Relaxed structures: Ba2Pd3In

One point defect at a time was put into Ba2Pd3In: Pd vacancy; In-on-Ba antisite; N interstitial. The perfect cell has 24 atoms. Its lattice was held, and the atoms relaxed.

A neutral Pd vacancy in Ba2Pd3In (R-3m), 24-atom cell, relaxed in r2SCAN:
{"group": "C2/m", "cell": {"a": 11.302, "b": 12.188, "c": 8.311, "beta": 96.37}, "sites": [["Ba", "4i", 0.0981, 0.5, 0.337], ["Ba", "4i", 0.1341, 0, 0.394], ["Ba", "8j", 0.1293, 0.2423, 0.1265], ["In", "4h", 0, 0.2464, 0.5], ["In", "4i", 0.2428, 0.5, 0.9874], ["Pd", "2a", 0, 0, 0], ["Pd", "4f", 0.25, 0.25, 0.5], ["Pd", "8j", 0.1247, 0.1205, 0.755], ["Pd", "8j", 0.1356, 0.3666, 0.7394]]}

A neutral Pd vacancy in Ba2Pd3In (R-3m), 24-atom cell, relaxed in PBEsol:
{"group": "C2/m", "cell": {"a": 11.19, "b": 11.89, "c": 8.164, "beta": 95.07}, "sites": [["Ba", "4i", 0.1112, 0.5, 0.3537], ["Ba", "4i", 0.1286, 0, 0.3874], ["Ba", "8j", 0.1268, 0.2447, 0.125], ["In", "4h", 0, 0.2485, 0.5], ["In", "4i", 0.247, 0.5, 0.9923], ["Pd", "2a", 0, 0, 0], ["Pd", "4f", 0.25, 0.25, 0.5], ["Pd", "8j", 0.1262, 0.1241, 0.7534], ["Pd", "8j", 0.1345, 0.3731, 0.7389]]}

A neutral In-on-Ba antisite in Ba2Pd3In (R-3m), 24-atom cell, relaxed in r2SCAN:
{"group": "R3m", "cell": {"a": 12.188, "c": 13.265}, "sites": [["Ba", "3a", 0, 0, 0.4131], ["Ba", "9b", 0.0077, 0.5038, 0.3679], ["Ba", "9b", 0.1682, 0.3365, 0.9614], ["In", "3a", 0, 0, 0.6711], ["In", "3a", 0, 0, 0.9953], ["In", "9b", 0.1705, 0.3409, 0.3241], ["Pd", "9b", 0.0801, 0.1603, 0.1687], ["Pd", "9b", 0.1685, 0.0843, 0.8306], ["Pd", "18c", 0.0026, 0.2591, 0.4937]]}

A neutral In-on-Ba antisite in Ba2Pd3In (R-3m), 24-atom cell, relaxed in PBEsol:
{"group": "R3m", "cell": {"a": 11.89, "c": 13.256}, "sites": [["Ba", "3a", 0, 0, 0.3998], ["Ba", "9b", 0.005, 0.5025, 0.3705], ["Ba", "9b", 0.1674, 0.3349, 0.9585], ["In", "3a", 0, 0, 0.6571], ["In", "3a", 0, 0, 0.9985], ["In", "9b", 0.1701, 0.3401, 0.3286], ["Pd", "9b", 0.0821, 0.1643, 0.1679], ["Pd", "9b", 0.1644, 0.0822, 0.8295], ["Pd", "18c", 0.0013, 0.2519, 0.4966]]}

A neutral N interstitial in Ba2Pd3In (R-3m), 24-atom cell, relaxed in r2SCAN:
25
Lattice="0 -7.0369 -4.4218 -6.0941 3.5184 -4.4218 6.0941 3.5184 -4.4218" pbc="T T T"
In 0.06 -0.136 -12.969
Pd 1.568 0.929 -10.955
Pd -1.383 1.009 -10.957
Ba 0.032 3.5 -9.559
Ba -2.924 -1.83 -9.448
Ba 3.094 -1.798 -9.363
In 3.027 1.771 -8.65
In -2.9 1.775 -8.547
In 0.037 -3.54 -8.288
Ba 0.06 -0.025 -8.344
N 1.464 -4.364 -6.721
Pd -1.762 -2.501 -6.557
Pd 3.158 0.021 -6.581
Pd 4.608 2.532 -6.581
Pd 1.972 -2.364 -6.512
Pd -3.067 -0.063 -6.533
Pd -4.613 2.453 -6.535
Pd -1.279 2.644 -6.508
Pd 1.492 2.657 -6.534
Pd 0.118 5.063 -6.508
Ba 0.057 -0.022 -4.941
Ba 0.122 -3.589 -4.26
Ba 3.113 1.721 -3.961
Ba -2.995 1.719 -3.922
Pd -0.014 1.234 -2.091

A neutral N interstitial in Ba2Pd3In (R-3m), 24-atom cell, relaxed in PBEsol:
25
Lattice="0 -6.8648 -4.4186 -5.9451 3.4324 -4.4186 5.9451 3.4324 -4.4186" pbc="T T T"
In 0.068 -0.107 -13.021
Pd 1.563 0.854 -10.951
Pd -1.366 0.933 -10.941
Ba -2.877 -1.771 -9.469
Ba 0.066 3.394 -9.501
Ba 3.013 -1.754 -9.334
In 2.985 1.709 -8.687
In -2.846 1.711 -8.602
In 0.048 -3.46 -8.485
Ba 0.055 -0.011 -8.262
N 1.412 -4.248 -6.805
Pd -1.593 -2.513 -6.555
Pd 3.083 0.024 -6.565
Pd 4.493 2.466 -6.565
Pd 1.796 -2.295 -6.501
Pd -2.931 -0.065 -6.532
Pd -4.464 2.433 -6.522
Pd -1.327 2.566 -6.502
Pd 1.474 2.581 -6.53
Pd 0.087 5.015 -6.502
Ba 0.053 -0.016 -4.915
Ba 0.117 -3.5 -4.085
Ba 3.083 1.652 -3.94
Ba -2.936 1.674 -3.843
Pd -0.087 1.308 -2.083
